Relaxed structures: CaLaRhPt

In CaLaRhPt, a fraction x of the Pt atoms was replaced by Pd. Every composition used one cell of 12 atoms with 3 of these sites, and the atoms and the lattice relaxed.

CaLaRhPt (Amm2), relaxed in r2SCAN (our DFT code):
{"group": "Amm2", "cell": {"a": 4.214, "b": 3.982, "c": 11.096}, "sites": [["Ca", "2a", 0, 0, 0.9976], ["La", "2b", 0.5, 0, 0.7168], ["Pt", "2b", 0.5, 0, 0.4391], ["Rh", "2a", 0, 0, 0.2756]]}

CaLaRhPt (started in Amm2), relaxed in BEEF-vdW (VASP):
{"group": "C2", "cell": {"a": 3.994, "b": 11.196, "c": 4.324, "beta": 90.02}, "sites": [["Ca", "2a", 0, 0.9969, 0], ["La", "2b", 0, 0.7184, 0.5], ["Pt", "2b", 0, 0.4413, 0.5], ["Rh", "2a", 0, 0.2724, 0]]}

CaLaRhPt (started in Amm2), relaxed in HISS (our DFT code):
{"group": "C2", "cell": {"a": 3.972, "b": 11.095, "c": 4.251, "beta": 90.02}, "sites": [["Ca", "2a", 0, 0.9975, 0], ["La", "2b", 0, 0.719, 0.5], ["Pt", "2b", 0, 0.4388, 0.5], ["Rh", "2a", 0, 0.2739, 0]]}

Ca3La3Rh3PdPt2 (C2), relaxed in PBEsol (our DFT code) (doubtful: it relaxed to a cell whose proportions differ from the given one's by over 8%):
{"group": "C2", "cell": {"a": 9.221, "b": 10.986, "c": 5.728, "beta": 111.35}, "sites": [["Ca", "2a", 0, 0.6648, 0], ["Ca", "4c", 0.1641, 0.165, 0.3302], ["La", "2b", 0, 0.8876, 0.5], ["La", "4c", 0.1672, 0.3824, 0.8323], ["Pd", "2b", 0, 0.6057, 0.5], ["Pt", "4c", 0.1689, 0.1049, 0.8331], ["Rh", "2a", 0, 0.9415, 0], ["Rh", "4c", 0.1653, 0.4415, 0.3349]]}

Ca3La3Rh3PdPt2 (C2), relaxed in BEEF-vdW (VASP):
{"group": "C2", "cell": {"a": 9.507, "b": 11.261, "c": 5.874, "beta": 112.34}, "sites": [["Ca", "2a", 0, 0.6634, 0], ["Ca", "4c", 0.1638, 0.1638, 0.3305], ["La", "2b", 0, 0.8897, 0.5], ["La", "4c", 0.1676, 0.3836, 0.8335], ["Pd", "2b", 0, 0.6076, 0.5], ["Pt", "4c", 0.169, 0.1081, 0.8342], ["Rh", "2a", 0, 0.9383, 0], ["Rh", "4c", 0.1659, 0.4386, 0.3347]]}

Ca3La3Rh3PdPt2 (C2), relaxed in HSE06 (our DFT code):
{"group": "C2", "cell": {"a": 9.341, "b": 11.171, "c": 5.793, "beta": 111.55}, "sites": [["Ca", "2a", 0, 0.6644, 0], ["Ca", "4c", 0.1636, 0.1647, 0.3293], ["La", "2b", 0, 0.8906, 0.5], ["La", "4c", 0.1674, 0.3836, 0.8316], ["Pd", "2b", 0, 0.6059, 0.5], ["Pt", "4c", 0.1695, 0.1049, 0.833], ["Rh", "2a", 0, 0.9404, 0], ["Rh", "4c", 0.1652, 0.4398, 0.3346]]}

Ca3La3Rh3PdPt2 (C2), relaxed in HISS (our DFT code):
{"group": "C2", "cell": {"a": 9.358, "b": 11.197, "c": 5.797, "beta": 111.73}, "sites": [["Ca", "2a", 0, 0.664, 0], ["Ca", "4c", 0.1632, 0.1643, 0.3286], ["La", "2b", 0, 0.8919, 0.5], ["La", "4c", 0.1674, 0.3841, 0.831], ["Pd", "2b", 0, 0.6072, 0.5], ["Pt", "4c", 0.17, 0.105, 0.8329], ["Rh", "2a", 0, 0.9397, 0], ["Rh", "4c", 0.1646, 0.4389, 0.3347]]}

Ca3La3Rh3Pd2Pt (C2), relaxed in PBEsol (our DFT code) (doubtful: it relaxed to a cell whose proportions differ from the given one's by over 8%):
{"group": "C2", "cell": {"a": 9.196, "b": 11.04, "c": 5.717, "beta": 111.2}, "sites": [["Ca", "2b", 0, 0.3317, 0.5], ["Ca", "4c", 0.169, 0.8315, 0.836], ["La", "2a", 0, 0.5482, 0], ["La", "4c", 0.1663, 0.0533, 0.3343], ["Pd", "4c", 0.1642, 0.7719, 0.333], ["Pt", "2a", 0, 0.2714, 0], ["Rh", "2b", 0, 0.6074, 0.5], ["Rh", "4c", 0.1679, 0.1076, 0.8316]]}

CaLaRhPd (C2), relaxed in r2SCAN (our DFT code):
{"group": "C2", "cell": {"a": 3.978, "b": 11.286, "c": 4.175, "beta": 90.01}, "sites": [["Ca", "2a", 0, 0.9979, 0], ["La", "2b", 0, 0.7194, 0.5], ["Pd", "2b", 0, 0.4381, 0.5], ["Rh", "2a", 0, 0.2737, 0]]}

CaLaRhPd (C2), relaxed in PBEsol (our DFT code) (doubtful: it relaxed to a cell whose proportions differ from the given one's by over 8%):
{"group": "C2", "cell": {"a": 3.933, "b": 11.087, "c": 4.142, "beta": 90.04}, "sites": [["Ca", "2a", 0, 0.9983, 0], ["La", "2b", 0, 0.719, 0.5], ["Pd", "2b", 0, 0.4382, 0.5], ["Rh", "2a", 0, 0.2736, 0]]}

CaLaRhPd (C2), relaxed in BEEF-vdW (VASP):
{"group": "C2", "cell": {"a": 4.0, "b": 11.363, "c": 4.29, "beta": 90.03}, "sites": [["Ca", "2a", 0, 0.9973, 0], ["La", "2b", 0, 0.7203, 0.5], ["Pd", "2b", 0, 0.4406, 0.5], ["Rh", "2a", 0, 0.2709, 0]]}

CaLaRhPd (C2), relaxed in HSE06 (our DFT code):
{"group": "C2", "cell": {"a": 3.975, "b": 11.312, "c": 4.196, "beta": 90.05}, "sites": [["Ca", "2a", 0, 0.9982, 0], ["La", "2b", 0, 0.7209, 0.5], ["Pd", "2b", 0, 0.4381, 0.5], ["Rh", "2a", 0, 0.2719, 0]]}

CaLaRhPd (C2), relaxed in HISS (our DFT code):
{"group": "C2", "cell": {"a": 3.973, "b": 11.354, "c": 4.204, "beta": 90.06}, "sites": [["Ca", "2a", 0, 0.9979, 0], ["La", "2b", 0, 0.7217, 0.5], ["Pd", "2b", 0, 0.4387, 0.5], ["Rh", "2a", 0, 0.2709, 0]]}
